Relaxed structures: LaCu2Sn2

A uniaxial stress strained LaCu2Sn2 along [001]. Positive strain is tensile. The atoms and the rest of the lattice relaxed, so that the only stress is the imposed one.

LaCu2Sn2 (P4/nmm), relaxed in r2SCAN (VASP):
{"group": "P4/nmm", "origin": 2, "cell": {"a": 4.492, "c": 10.643}, "sites": [["Cu", "2a", 0.25, 0.75, 0], ["Cu", "2c", 0.25, 0.25, 0.6347], ["La", "2c", 0.25, 0.25, 0.2393], ["Sn", "2b", 0.25, 0.75, 0.5], ["Sn", "2c", 0.25, 0.25, 0.8746]]}

LaCu2Sn2 (P4/nmm), +1.5% uniaxial strain along [001], relaxed in r2SCAN (VASP):
{"group": "P4/nmm", "origin": 2, "cell": {"a": 4.469, "c": 10.802}, "sites": [["Cu", "2a", 0.25, 0.75, 0], ["Cu", "2c", 0.25, 0.25, 0.6361], ["La", "2c", 0.25, 0.25, 0.2395], ["Sn", "2b", 0.25, 0.75, 0.5], ["Sn", "2c", 0.25, 0.25, 0.8741]]}

LaCu2Sn2 (P4/nmm), +1.5% uniaxial strain along [001], relaxed in PBE (VASP):
{"group": "P4/nmm", "origin": 2, "cell": {"a": 4.5, "c": 10.876}, "sites": [["Cu", "2a", 0.25, 0.75, 0], ["Cu", "2c", 0.25, 0.25, 0.637], ["La", "2c", 0.25, 0.25, 0.2395], ["Sn", "2b", 0.25, 0.75, 0.5], ["Sn", "2c", 0.25, 0.25, 0.8738]]}

LaCu2Sn2 (P4/nmm), +3% uniaxial strain along [001], relaxed in r2SCAN (VASP):
{"group": "P4/nmm", "origin": 2, "cell": {"a": 4.448, "c": 10.961}, "sites": [["Cu", "2a", 0.25, 0.75, 0], ["Cu", "2c", 0.25, 0.25, 0.6378], ["La", "2c", 0.25, 0.25, 0.2395], ["Sn", "2b", 0.25, 0.75, 0.5], ["Sn", "2c", 0.25, 0.25, 0.8738]]}

LaCu2Sn2 (P4/nmm), +3% uniaxial strain along [001], relaxed in PBE (VASP):
{"group": "P4/nmm", "origin": 2, "cell": {"a": 4.477, "c": 11.037}, "sites": [["Cu", "2a", 0.25, 0.75, 0], ["Cu", "2c", 0.25, 0.25, 0.6387], ["La", "2c", 0.25, 0.25, 0.2395], ["Sn", "2b", 0.25, 0.75, 0.5], ["Sn", "2c", 0.25, 0.25, 0.8734]]}

LaCu2Sn2 (P4/nmm), +4.5% uniaxial strain along [001], relaxed in r2SCAN (VASP):
{"group": "P4/nmm", "origin": 2, "cell": {"a": 4.427, "c": 11.121}, "sites": [["Cu", "2a", 0.25, 0.75, 0], ["Cu", "2c", 0.25, 0.25, 0.6392], ["La", "2c", 0.25, 0.25, 0.2399], ["Sn", "2b", 0.25, 0.75, 0.5], ["Sn", "2c", 0.25, 0.25, 0.8734]]}

LaCu2Sn2 (P4/nmm), +4.5% uniaxial strain along [001], relaxed in PBE (VASP):
{"group": "P4/nmm", "origin": 2, "cell": {"a": 4.456, "c": 11.197}, "sites": [["Cu", "2a", 0.25, 0.75, 0], ["Cu", "2c", 0.25, 0.25, 0.6401], ["La", "2c", 0.25, 0.25, 0.2395], ["Sn", "2b", 0.25, 0.75, 0.5], ["Sn", "2c", 0.25, 0.25, 0.873]]}

LaCu2Sn2 (P4/nmm), +4.5% uniaxial strain along [001], other dimensions held, relaxed in r2SCAN (VASP):
{"group": "P4/nmm", "origin": 2, "cell": {"a": 4.493, "c": 11.121}, "sites": [["Cu", "2a", 0.25, 0.75, 0], ["Cu", "2c", 0.25, 0.25, 0.6382], ["La", "2c", 0.25, 0.25, 0.2384], ["Sn", "2b", 0.25, 0.75, 0.5], ["Sn", "2c", 0.25, 0.25, 0.874]]}

LaCu2Sn2 (P4/nmm), +4.5% uniaxial strain along [001], other dimensions held, relaxed in PBE (VASP):
{"group": "P4/nmm", "origin": 2, "cell": {"a": 4.524, "c": 11.197}, "sites": [["Cu", "2a", 0.25, 0.75, 0], ["Cu", "2c", 0.25, 0.25, 0.6389], ["La", "2c", 0.25, 0.25, 0.2381], ["Sn", "2b", 0.25, 0.75, 0.5], ["Sn", "2c", 0.25, 0.25, 0.8736]]}
